Trigonal Hf2TaMoS8 from first principles

This crystal was built from Hf2TaSnS8 (P3m1; itself made from HfS2 by substitution) by replacing Sn by Mo.

The geometry is from r2SCAN+rVV10 (our DFT code, 500 eV cutoff) under symmetry constraints. Single-point runs followed with the hybrid HSE06 (our DFT code). Values from rVV10 (our DFT code) and LDA (VASP) follow a separate relaxation.

Computing times, on virtual CPUs of a shared AMD EPYC server
Method | k-points | One run
r2SCAN+rVV10 (our DFT code) | 10×10×2 | 95 s on 1 CPU
rVV10 (our DFT code) | 10×10×2 | 57 s on 1 CPU
LDA (VASP) | 10×10×2 | not given
r2SCAN-L (VASP) | 10×10×2 | not given
rSCAN (VASP) | 10×10×2 | not given
HSE06 (our DFT code) | 10×10×2 | 1.8 min on 8 CPUs
One run is the wall time to compute the 12-atom cell from scratch, at fixed geometry with those k-points, plus any analysis of its bands, orbitals and charges, which differs between methods.

A machine-learned potential finds that this structure, once disturbed, distorts and gains at least 34 meV per atom. The formation energy's elemental references include the S8 molecule. HSE06 tends to make a metal's bands too wide and its moments too large, so a GGA is often nearer to measurement. The density of states is a broadened average over interpolated bands, and can be 20% or more from the value at the Fermi level itself.

The crystal is trigonal (P3m1). Its primitive cell in extended XYZ format, in Å:
12
Lattice="3.4766 0 0 -1.7383 3.0109 0 0 0 23.4167" pbc="T T T"
S 1.738 1.004 4.441
S 0 2.007 1.471
S 1.738 1.004 10.321
S 0 2.007 7.45
S 1.738 1.004 15.998
S 0 2.007 13.167
S 1.738 1.004 21.878
S 0 2.007 18.94
Mo 0 0 11.742
Hf 0 0 23.385
Hf 0 0 5.946
Ta 0 0 17.469

Property | Method and value
Formation energy (eV/atom) | r2SCAN+rVV10 gives −1.391, rVV10 gives −1.260
Volume per atom (Å³) | r2SCAN+rVV10 gives 20.43, rVV10 gives 20.88, LDA gives 18.78
Bulk modulus (GPa) | r2SCAN+rVV10 gives 43, rVV10 gives 44
Density of states within 0.4 eV of E_F (states/eV per atom) | r2SCAN+rVV10 gives 0.33, HSE06 gives 0.23, rVV10 gives 0.38, LDA gives 0.33
Shear modulus (GPa) | r2SCAN+rVV10 gives 31, rVV10 gives 29
Highest phonon at Γ (cm⁻¹) | rVV10 gives 343

It has no band gap in r2SCAN+rVV10, and the states at the Fermi level are mainly Ta d and Mo d. It has none in HSE06 either.

At 0 K, rVV10 finds no imaginary vibration at the zone centre.